Relaxed structures: WSSe

In WSSe, every W atom was replaced by Mo or Sn. Each began in the structure of WSSe, and the atoms and the lattice relaxed within its symmetry.

WSSe (R3m), relaxed in PBE+D3(BJ) (VASP):
{"group": "R3m", "cell": {"a": 3.22, "c": 18.553}, "sites": [["S", "3a", 0, 0, 0.7521], ["Se", "3a", 0, 0, 0.5765], ["W", "3a", 0, 0, 0.0026]]}

WSSe (R3m), relaxed in vdW-DF-C09 (SIESTA):
{"group": "R3m", "cell": {"a": 3.229, "c": 18.628}, "sites": [["S", "3a", 0, 0, 0.2478], ["Se", "3a", 0, 0, 0.4236], ["W", "3a", 0, 0, 0.9972]]}

MoSSe (R3m), relaxed in PBE+D3(BJ) (VASP):
{"group": "R3m", "cell": {"a": 3.216, "c": 18.389}, "sites": [["Mo", "3a", 0, 0, 0.0027], ["S", "3a", 0, 0, 0.7523], ["Se", "3a", 0, 0, 0.5763]]}

MoSSe (R3m), relaxed in vdW-DF-C09 (SIESTA):
{"group": "R3m", "cell": {"a": 3.226, "c": 18.532}, "sites": [["Mo", "3a", 0, 0, 0.9972], ["S", "3a", 0, 0, 0.2479], ["Se", "3a", 0, 0, 0.4236]]}

SnSSe (R3m), unstable to distortion according to a learned potential, relaxed in PBE+D3(BJ) (VASP):
{"group": "R3m", "cell": {"a": 3.729, "c": 16.895}, "sites": [["S", "3a", 0, 0, 0.2366], ["Se", "3a", 0, 0, 0.4347], ["Sn", "3a", 0, 0, 0.9975]]}

SnSSe (R3m), unstable to distortion according to a learned potential, relaxed in vdW-DF-C09 (SIESTA):
{"group": "R3m", "cell": {"a": 3.766, "c": 16.708}, "sites": [["S", "3a", 0, 0, 0.7656], ["Se", "3a", 0, 0, 0.5629], ["Sn", "3a", 0, 0, 0.0029]]}

SnSSe (R3m), held on the lattice of WSSe, relaxed in PBE+D3(BJ) (VASP):
{"group": "R3m", "cell": {"a": 3.22, "c": 18.553}, "sites": [["S", "3a", 0, 0, 0.7674], ["Se", "3a", 0, 0, 0.5572], ["Sn", "3a", 0, 0, 0.0067]]}

SnSSe (R3m), held on the lattice of WSSe, relaxed in vdW-DF-C09 (SIESTA):
{"group": "R3m", "cell": {"a": 3.229, "c": 18.628}, "sites": [["S", "3a", 0, 0, 0.2268], ["Se", "3a", 0, 0, 0.449], ["Sn", "3a", 0, 0, 0.9928]]}
